Relaxed structures: Fe3CoNi8

In Fe3CoNi8, every Fe atom was replaced by Mn, Ru or Pt. Each began in the structure of Fe3CoNi8, and the atoms and the lattice relaxed within its symmetry.

Pt3CoNi8 (Pmmm), held on the lattice of Fe3CoNi8, spin-polarized, relaxed in PBEsol (VASP):
{"group": "Pmmm", "cell": {"a": 3.473, "b": 3.513, "c": 10.404}, "sites": [["Co", "1d", 0.5, 0, 0.5], ["Ni", "1f", 0.5, 0.5, 0], ["Ni", "1g", 0, 0.5, 0.5], ["Ni", "2r", 0, 0.5, 0.1671], ["Ni", "2s", 0.5, 0, 0.1661], ["Ni", "2t", 0.5, 0.5, 0.3346], ["Pt", "1a", 0, 0, 0], ["Pt", "2q", 0, 0, 0.3335]]}
